Relaxed structures: AgBiW2O8

One point defect at a time was put into AgBiW2O8: O vacancy (site 2 of 5); Bi interstitial; H interstitial. The perfect cell has 24 atoms. Its lattice was held, and the atoms relaxed.

AgBiW2O8 (C2/m), relaxed in r2SCAN:
{"group": "C2/m", "cell": {"a": 10.181, "b": 11.06, "c": 7.27, "beta": 128.22}, "sites": [["Ag", "4i", 0.1974, 0, 0.5128], ["Bi", "4g", 0, 0.2149, 0], ["O", "4i", 0.0202, 0.5, 0.34], ["O", "4i", 0.0595, 0, 0.84], ["O", "8j", 0.0547, 0.2438, 0.3631], ["O", "8j", 0.1733, 0.3752, 0.0956], ["O", "8j", 0.2231, 0.379, 0.7645], ["W", "4h", 0, 0.3413, 0.5], ["W", "4i", 0.2164, 0.5, 0.9802]]}

A neutral O vacancy (site 2 of 5) in AgBiW2O8 (C2/m), 24-atom cell, relaxed in r2SCAN:
23
Lattice="-4.4745 0 5.7299 5.0906 -5.5301 -0.0209 5.0906 5.5301 -0.0209" pbc="T T T"
Bi 5.074 -3.187 0.004
Bi 5.074 3.187 0.004
W 2.74 0 0.064
O 6.378 -1.388 0.537
O 6.378 1.388 0.537
O 8.885 0 0.805
O 1.72 -1.39 1.266
O 1.72 1.39 1.266
O 3.65 0 1.928
O 4.05 -2.806 1.993
O 4.05 2.806 1.993
Ag 5.9 0 2.739
W 2.805 -1.815 2.789
W 2.805 1.815 2.789
O 1.664 -2.928 3.546
O 1.664 2.928 3.546
Ag 0.77 0 3.671
O 3.769 -1.304 4.315
O 3.769 1.304 4.315
O -3.216 0 4.787
O -0.755 -1.364 5.126
O -0.755 1.364 5.126
W 2.88 0 5.626

A neutral O vacancy (site 2 of 5) in AgBiW2O8 (C2/m), 24-atom cell, relaxed in PBEsol:
23
Lattice="-4.5091 0 5.6602 5.1101 -5.5554 -0.0362 5.1101 5.5554 -0.0362" pbc="T T T"
Bi 5.077 -3.179 -0.036
W 2.734 0 0.012
Bi 5.077 3.179 -0.036
O 6.403 -1.397 0.545
O 6.403 1.397 0.545
O 8.93 0 0.828
O 1.735 -1.371 1.203
O 1.735 1.371 1.203
O 3.663 0 1.907
O 4.041 -2.804 1.958
O 4.041 2.804 1.958
Ag 5.881 0 2.641
W 2.805 -1.791 2.741
W 2.805 1.791 2.741
O 1.639 -2.892 3.5
O 1.639 2.892 3.5
Ag 0.798 0 3.656
O 3.771 -1.303 4.28
O 3.771 1.303 4.28
O -3.22 0 4.618
O -0.751 -1.362 5.034
O -0.751 1.362 5.034
W 2.886 0 5.587

A neutral Bi interstitial in AgBiW2O8 (C2/m), 24-atom cell, relaxed in r2SCAN:
25
Lattice="-4.4745 0 5.7299 5.0906 -5.5301 -0.0209 5.0906 5.5301 -0.0209" pbc="T T T"
Bi 4.966 -3.311 0.009
Bi 4.992 3.119 0
W 2.595 -0.034 0.086
O 6.314 1.37 0.437
O 6.494 -1.348 0.621
O 8.863 0.204 0.702
O 1.614 -1.411 1.317
O 1.5 1.326 1.372
O 3.552 0.019 1.838
O 3.884 2.754 1.947
O 4.033 -2.641 1.988
W 2.748 -1.673 2.832
Bi 6.242 -0.395 2.755
W 2.684 1.723 2.78
Ag -0.237 -1.022 2.995
Ag 3.392 -4.48 3.136
O 1.636 3.024 3.545
O 1.56 -2.79 3.598
O 1.839 0.01 3.707
O 3.858 1.374 4.237
O 3.862 -1.34 4.331
O -3.586 -0.039 5.067
O -0.956 -1.435 5.22
O -0.913 1.424 5.276
W 2.876 0.043 5.48

A neutral Bi interstitial in AgBiW2O8 (C2/m), 24-atom cell, relaxed in PBEsol:
25
Lattice="-4.5091 0 5.6602 5.1101 -5.5554 -0.0362 5.1101 5.5554 -0.0362" pbc="T T T"
Bi 4.976 -3.325 -0.012
W 2.6 -0.038 0.03
Bi 5.007 3.147 -0.024
O 6.37 1.397 0.433
O 6.503 -1.351 0.572
O 8.898 0.2 0.721
O 1.622 -1.396 1.282
O 1.554 1.336 1.293
O 3.583 0.012 1.797
O 3.909 2.798 1.936
O 4.021 -2.673 1.965
Bi 6.186 -0.408 2.693
W 2.707 1.729 2.728
W 2.742 -1.674 2.789
Ag -0.24 -0.966 2.941
Ag 3.303 -4.501 3.108
O 1.636 3.007 3.493
O 1.542 -2.785 3.561
O 1.847 0.014 3.632
O 3.904 1.342 4.166
O 3.884 -1.334 4.269
O -3.665 -0.087 5.007
O -0.989 -1.466 5.125
O -0.885 1.41 5.188
W 2.876 0.058 5.41

A neutral H interstitial in AgBiW2O8 (C2/m), 24-atom cell, spin-polarized, relaxed in r2SCAN:
25
Lattice="-4.4745 0 5.7299 5.0906 -5.5301 -0.0209 5.0906 5.5301 -0.0209" pbc="T T T"
Bi 5.113 -2.982 0.01
W 2.775 0.135 0.041
O 6.512 -1.331 0.457
O 6.268 1.383 0.59
O 8.832 0.183 0.954
O 1.912 -1.302 1.294
O 1.684 1.374 1.285
O 3.803 0.201 1.89
O 4.251 -2.572 2.089
O 4.012 3.01 2.108
Ag 6.018 0.366 2.748
W 2.915 1.787 2.735
W 2.906 -1.618 2.87
Ag -0.251 -0.115 2.93
H 0.611 2.87 2.989
O 1.829 -2.817 3.582
O 1.408 2.794 3.569
O 1.967 0.001 3.715
O 4.042 -1.165 4.349
O 3.758 1.557 4.489
O -3.153 -0.007 4.743
O -0.625 -1.18 5.139
O -0.809 1.571 5.134
W 2.939 0.153 5.604
Bi 0.62 3.233 5.691

A neutral H interstitial in AgBiW2O8 (C2/m), 24-atom cell, spin-polarized, relaxed in PBEsol:
25
Lattice="-4.5091 0 5.6602 5.1101 -5.5554 -0.0362 5.1101 5.5554 -0.0362" pbc="T T T"
Bi 5.129 -2.979 -0.02
W 2.782 0.138 -0.01
O 6.539 -1.349 0.46
O 6.273 1.373 0.595
O 8.87 0.2 0.987
O 1.955 -1.321 1.218
O 1.685 1.356 1.243
O 3.8 0.203 1.857
O 4.304 -2.557 2.077
O 3.998 2.99 2.051
Ag 6.007 0.435 2.683
W 2.89 1.776 2.699
W 2.927 -1.598 2.823
Ag -0.229 -0.185 2.896
H 0.554 2.87 2.908
O 1.827 -2.792 3.532
O 1.391 2.785 3.487
O 1.964 0.004 3.661
O 4.049 -1.144 4.314
O 3.73 1.569 4.436
O -3.182 0.001 4.615
O -0.62 -1.172 5.021
O -0.825 1.589 5.051
W 2.945 0.137 5.562
Bi 0.62 3.224 5.616
